Relaxed structures: SmCoSi3

In SmCoSi3, one Sm atom in 6 was replaced by Sr or Gd. All runs used one cell of 30 atoms, in which the atoms and the lattice relaxed.

Sr substituting for Sm in SmCoSi3 (Fmm2), 1 in 6, spin-polarized, relaxed in PBEsol:
30
Lattice="-2.0298 -6.0778 -4.7847 2.0298 6.0778 -4.7847 8.1014 0.0059 0" pbc="T T T"
Sm 4.051 0.003 -9.549
Si 0.004 -2.026 -7.235
Si 4.045 -2.018 -7.23
Si 2.028 0.002 -7.231
Si 6.073 0.004 -7.231
Si 4.057 2.024 -7.23
Si 8.098 2.031 -7.235
Co 0.005 -4.048 -6.29
Co 4.041 -4.04 -6.29
Co 0 0 -6.273
Co 4.051 0.003 -6.282
Co 4.061 4.046 -6.29
Co 8.097 4.054 -6.29
Sm 2.023 -2.019 -4.774
Sm 6.076 -2.028 -4.773
Sm 2.025 2.034 -4.773
Sm 6.078 2.025 -4.774
Si 0.011 -4.045 -4.07
Si 4.035 -4.038 -4.069
Si 0 0 -4.057
Si 4.051 0.003 -4.078
Si 4.066 4.043 -4.069
Si 8.09 4.05 -4.07
Si -0.001 -2.064 -2.46
Si 4.048 -2.023 -2.452
Si 2.072 -0.001 -2.46
Si 6.03 0.007 -2.46
Si 4.053 2.029 -2.452
Si 8.102 2.07 -2.46
Sr 0 0 -0.066
